Crystal record: K6NbAsSe8 (R3)

K6NbAsSe8 was modelled from K3SbSe4 (R3c) by replacing 50% of the Sb by Nb in an ordered pattern, then replacing Sb by As.

How was it computed?
Structure relaxed by r2SCAN in the program VASP. Relaxed separately: PBEsol (VASP) and the machine-learned potential PET-MAD-S 1.6.

Computing times, on virtual CPUs of a shared server
Method | k-points | One run
r2SCAN (VASP) | 4×4×4 | not given
r2SCAN (GPAW) | 4×4×4 | 9.5 min on 8 CPUs
PBEsol (VASP) | 4×4×4 | not given
PET-MAD-S 1.6 | n/a | under 1 s on 1 CPU
One run is the wall time to compute the 16-atom cell from scratch, at fixed geometry with those k-points, plus any analysis of its bands, orbitals and charges, which differs between methods.

Where are the atoms?
data_K6NbAsSe8
_symmetry_space_group_name_H-M 'R3'
_symmetry_Int_Tables_number 146
_cell_length_a 11.648
_cell_length_b 11.648
_cell_length_c 13.098
_cell_angle_alpha 90
_cell_angle_beta 90
_cell_angle_gamma 120
loop_
_atom_site_label
_atom_site_fract_x
_atom_site_fract_y
_atom_site_fract_z
K1 0.1172 0.3229 0.3247
K2 0.3435 0.2189 0.1582
Se1 0.0836 0.2246 0.0625
Se2 0 0 0.3261
Se3 0.133 0.2187 0.5619
Se4 0 0 0.8215
Nb1 0 0 0.0038
As1 0 0 0.5036

What is known of its stability?
At 0 K, PET-MAD-S 1.6 finds no imaginary vibration at the zone centre.

What does the calculation predict?
Band gap (eV): r2SCAN gives 1.77, PBEsol gives 1.33
Formation energy (eV/atom): r2SCAN gives −1.147, PBEsol gives −0.925, PET-MAD-S 1.6 gives −1.162
Volume per atom (Å³): r2SCAN gives 32.06, PBEsol gives 30.94, PET-MAD-S 1.6 gives 32.14
Bulk modulus (GPa): PET-MAD-S 1.6 gives 17
Harmonic-mean electron mass (m_e): r2SCAN gives 0.680, PBEsol gives 0.545
Harmonic-mean hole mass (m_e): r2SCAN gives 1.31, PBEsol gives 1.22

In r2SCAN the gap is direct; the valence edge is mainly Se p; the conduction edge is mainly Se p and As s.